Computed properties of AgScS2 (I-42d)

This crystal was built from AgInS2 (I-42d) by replacing In by Sc.

HSE06: hybrid DFT (VASP), gave the structure
r2SCAN: meta-GGA DFT (VASP), relaxed for itself
PET-MAD-S 1.6: machine-learned potential, relaxed for itself
SCAN: meta-GGA DFT (GPAW), at the HSE06 geometry

Computing times, on virtual CPUs of a shared Intel Xeon server
Method | k-points | One run
HSE06 (VASP) | 3×3×3 | not given
r2SCAN (VASP) | 6×6×6 | not given
SCAN (GPAW) | 6×6×6 | 4.8 min on 8 CPUs
HLE17 (VASP) | 6×6×6 | not given
PBE0 (VASP) | 4×4×4 | not given
PET-MAD-S 1.6 | n/a | under 1 s on 1 CPU
One run is the wall time to compute the 8-atom cell from scratch, at fixed geometry with those k-points, plus any analysis of its bands, orbitals and charges, which differs between methods. Semilocal runs correct the energies, forces and stresses of HSE06 (VASP) for a coarse k-mesh, and a single run's time leaves them out.

The formation energy's elemental references include the S8 molecule. The HSE06 k-mesh is coarse, which can put its gap about 0.05 eV off.

Property | HSE06 | r2SCAN | PET-MAD-S 1.6 | SCAN
Band gap (eV) | 2.87 | 2.02 | n/a | 2.06
Formation energy (eV/atom) | −1.279 | −1.298 | −1.316 | n/a
Volume per atom (Å³) | 24.47 | 24.20 | 24.19 | n/a
Bulk modulus (GPa) | n/a | n/a | 56 | n/a
Harmonic-mean electron mass (m_e) | 0.848 | 0.916 | n/a | n/a

In HSE06 the gap is indirect; the valence edge is mainly S p and Ag d; the conduction edge is mainly Sc d. HLE17 in the program VASP disagrees on the harmonic-mean electron mass, giving 1.596 m_e.

At 0 K, PET-MAD-S 1.6 finds no imaginary vibration in a supercell of 64 atoms.

data_AgScS2
_symmetry_space_group_name_H-M 'I-42d'
_symmetry_Int_Tables_number 122
_cell_length_a 5.801
_cell_length_b 5.801
_cell_length_c 11.634
_cell_angle_alpha 90
_cell_angle_beta 90
_cell_angle_gamma 90
loop_
_atom_site_label
_atom_site_fract_x
_atom_site_fract_y
_atom_site_fract_z
S1 0.25 0.2297 0.375
Ag1 0 0 0
Sc1 0 0 0.5

Sc has 4 S at 2.45 Å; Ag has 4 S at 2.58 Å.